Relaxed structures: Sn3Ge5S3Te5

The amount of Sb in Sn3Ge5S3Te5 was varied, by putting it in place of one Te atom (site 2 of 5) in cells of 32 and 16 atoms. In each cell the atoms and the lattice relaxed.

Sn3Ge5S3Te5 (Pm), relaxed in rVV10 (our DFT code):
{"group": "Pm", "cell": {"a": 8.925, "b": 4.207, "c": 12.173, "beta": 96.86}, "sites": [["Ge", "1a", 0.3781, 0, 0.3545], ["Ge", "1a", 0.8786, 0, 0.8615], ["Ge", "1a", 0.8819, 0, 0.358], ["Ge", "1b", 0.1259, 0.5, 0.1337], ["Ge", "1b", 0.6337, 0.5, 0.6486], ["S", "1a", 0.2984, 0, 0.1489], ["S", "1b", 0.1777, 0.5, 0.8814], ["S", "1b", 0.7052, 0.5, 0.8506], ["Sn", "1a", 0.3763, 0, 0.8972], ["Sn", "1b", 0.1341, 0.5, 0.6504], ["Sn", "1b", 0.5902, 0.5, 0.1068], ["Te", "1a", 0.4072, 0, 0.643], ["Te", "1a", 0.8308, 0, 0.1164], ["Te", "1a", 0.8819, 0, 0.6204], ["Te", "1b", 0.1017, 0.5, 0.3707], ["Te", "1b", 0.5983, 0.5, 0.358]]}

Sn3Ge5S3Te5 (Pm), relaxed in LDA (SIESTA):
{"group": "Pm", "cell": {"a": 8.477, "b": 4.115, "c": 11.717, "beta": 96.06}, "sites": [["Ge", "1a", 0.3692, 0, 0.3637], ["Ge", "1a", 0.8726, 0, 0.3662], ["Ge", "1a", 0.8814, 0, 0.8689], ["Ge", "1b", 0.1233, 0.5, 0.1247], ["Ge", "1b", 0.6424, 0.5, 0.64], ["S", "1a", 0.3058, 0, 0.1455], ["S", "1b", 0.1694, 0.5, 0.8866], ["S", "1b", 0.6986, 0.5, 0.8502], ["Sn", "1a", 0.3818, 0, 0.902], ["Sn", "1b", 0.1421, 0.5, 0.6468], ["Sn", "1b", 0.5827, 0.5, 0.1053], ["Te", "1a", 0.4047, 0, 0.6362], ["Te", "1a", 0.8361, 0, 0.114], ["Te", "1a", 0.8789, 0, 0.616], ["Te", "1b", 0.1069, 0.5, 0.3718], ["Te", "1b", 0.604, 0.5, 0.362]]}

Sb substituting for Te (site 2 of 5) in Sn3Ge5S3Te5 (Pm), 10% Sb, relaxed in r2SCAN+rVV10 (our DFT code):
32
Lattice="0 -8.2428 0 8.5954 0 -0.4982 -0.6068 4.1214 11.8972" pbc="T T T"
Te 7.051 -4.121 0.949
Te 7.044 0 0.924
Sn 4.949 -6.181 0.95
Sn 4.949 -2.062 0.95
Ge 0.87 -6.194 1.6
S 2.386 -4.121 1.617
Ge 0.87 -2.049 1.6
S 2.397 0 1.617
Te 4.844 -6.183 3.897
Ge 7.265 -4.121 3.898
Te 4.844 -2.06 3.897
Ge 2.939 -4.121 3.993
Ge 2.941 0 3.986
Ge 7.256 0 4.071
Te 0.57 -6.187 4.366
Te 0.57 -2.055 4.366
Te 7.295 -4.121 6.904
Sb 7.282 0 6.92
Te 3.126 -4.121 7.389
Ge 5.281 -2.026 7.356
Te 3.148 0 7.405
Ge 5.281 2.026 7.356
Sn 0.894 -2.031 7.709
Sn 0.894 2.031 7.709
S 5.578 -2.053 9.726
S 5.578 2.053 9.726
Ge 7.042 0 9.871
Ge 7.019 -4.121 9.985
S 1.057 -2.063 10.331
S 1.057 2.063 10.331
Sn 2.78 -4.121 10.468
Sn 2.762 0 10.515

Sb substituting for Te (site 2 of 5) in Sn3Ge5S3Te5 (Pm), 10% Sb, relaxed in rVV10 (our DFT code):
32
Lattice="0 -8.4358 0 8.7612 0 -0.4212 -0.4968 4.2179 12.1597" pbc="T T T"
Te 7.258 -4.218 1.028
Te 7.252 0 1.003
Sn 5.102 -6.324 1.057
Sn 5.102 -2.112 1.057
Ge 0.988 -6.338 1.624
Ge 0.988 -2.098 1.624
S 2.552 -4.218 1.66
S 2.562 0 1.658
Te 5.03 -6.328 4.062
Ge 3.08 -4.218 4.141
Ge 7.487 -4.218 4.085
Te 5.03 -2.108 4.062
Ge 3.081 0 4.129
Ge 7.476 0 4.238
Te 0.667 -6.331 4.463
Te 0.667 -2.104 4.463
Te 7.489 -4.218 7.104
Sb 7.476 0 7.133
Te 3.239 -4.218 7.559
Ge 5.419 -2.076 7.59
Te 3.25 0 7.564
Ge 5.419 2.076 7.59
Sn 0.955 -2.076 7.883
Sn 0.955 2.076 7.883
S 5.705 -2.101 10.02
S 5.705 2.101 10.02
Ge 7.216 0 10.173
Ge 7.201 -4.218 10.266
S 1.092 -2.112 10.59
S 1.092 2.112 10.59
Sn 2.856 -4.218 10.731
Sn 2.84 0 10.768

Sb substituting for Te (site 2 of 5) in Sn3Ge5S3Te5 (Pm), 10% Sb, relaxed in LDA (SIESTA):
32
Lattice="0 -8.2345 0 8.3858 0 -0.4034 -0.4719 4.1173 11.7065" pbc="T T T"
Sn 4.836 -6.178 1.026
Te 7.016 -4.117 0.996
Sn 4.836 -2.057 1.026
Te 7.009 0 0.999
Ge 0.942 -6.18 1.461
Ge 0.942 -2.055 1.461
S 2.524 -4.117 1.56
S 2.534 0 1.554
Ge 7.1 -4.117 3.9
Te 4.871 -6.174 3.978
Te 4.871 -2.06 3.978
Ge 7.094 0 4.043
Ge 2.891 -4.117 4.103
Ge 2.894 0 4.073
Te 0.694 -6.18 4.293
Te 0.694 -2.055 4.293
Te 7.13 -4.117 6.842
Sb 7.119 0 6.861
Te 3.091 -4.117 7.229
Te 3.1 0 7.232
Ge 5.164 -2.026 7.266
Ge 5.164 2.026 7.266
Sn 0.89 -2.028 7.545
Sn 0.89 2.028 7.545
S 5.443 -2.055 9.677
S 5.443 2.055 9.677
Ge 6.98 0 9.773
Ge 6.975 -4.117 9.862
S 0.977 -2.062 10.26
S 0.977 2.062 10.26
Sn 2.773 -4.117 10.387
Sn 2.76 0 10.422

Sb substituting for Te (site 2 of 5) in Sn3Ge5S3Te5 (Pm), 20% Sb, relaxed in r2SCAN+rVV10 (our DFT code):
16
Lattice="0 -4.0907 0 -8.5686 0 0.4892 0.5926 0 -11.9007" pbc="T T T"
Sn -3.044 -2.045 -10.47
Te -0.944 0 -10.533
Ge -7.097 -2.045 -9.798
S -5.578 0 -9.762
Te -3.102 -2.045 -7.509
Ge -5.026 0 -7.372
Ge -0.726 0 -7.308
Te -7.379 -2.045 -7.018
Sb -0.722 0 -4.54
Ge -2.604 -2.045 -4.118
Te -4.881 0 -4.01
Sn -7.094 -2.045 -3.702
S -2.447 -2.045 -1.723
Ge -0.997 0 -1.441
S -6.949 -2.045 -1.061
Sn -5.218 0 -0.927

Sb substituting for Te (site 2 of 5) in Sn3Ge5S3Te5 (Pm), 20% Sb, relaxed in rVV10 (our DFT code):
16
Lattice="0 -4.1916 0 -8.7338 0 0.4095 0.4771 0 -12.1835" pbc="T T T"
Te -1.026 0 -10.806
Sn -3.181 -2.096 -10.71
Ge -7.265 -2.096 -10.132
S -5.702 0 -10.09
Te -3.211 -2.096 -7.696
Ge -5.181 0 -7.598
Ge -0.793 0 -7.516
Te -7.57 -2.096 -7.277
Sb -0.816 0 -4.684
Ge -2.723 -2.096 -4.211
Te -5.051 0 -4.191
Sn -7.312 -2.096 -3.862
S -2.575 -2.096 -1.762
Ge -1.075 0 -1.496
S -7.172 -2.096 -1.137
Sn -5.399 0 -1.025

Sb substituting for Te (site 2 of 5) in Sn3Ge5S3Te5 (Pm), 20% Sb, relaxed in LDA (SIESTA):
16
Lattice="0 -4.109 0 -8.3015 0 0.394 0.4497 0 -11.7633" pbc="T T T"
Te -0.894 0 -10.435
Sn -3.071 -2.054 -10.293
Ge -6.917 -2.054 -9.917
S -5.326 0 -9.892
Te -2.949 -2.054 -7.351
Ge -0.829 0 -7.264
Te -7.089 -2.054 -7.1
Ge -4.985 0 -7.06
Sb -0.753 0 -4.516
Te -4.743 0 -4.185
Ge -2.627 -2.054 -4.083
Sn -6.959 -2.054 -3.768
S -2.533 -2.054 -1.685
Ge -1.014 0 -1.498
S -6.947 -2.054 -1.09
Sn -5.179 0 -0.818
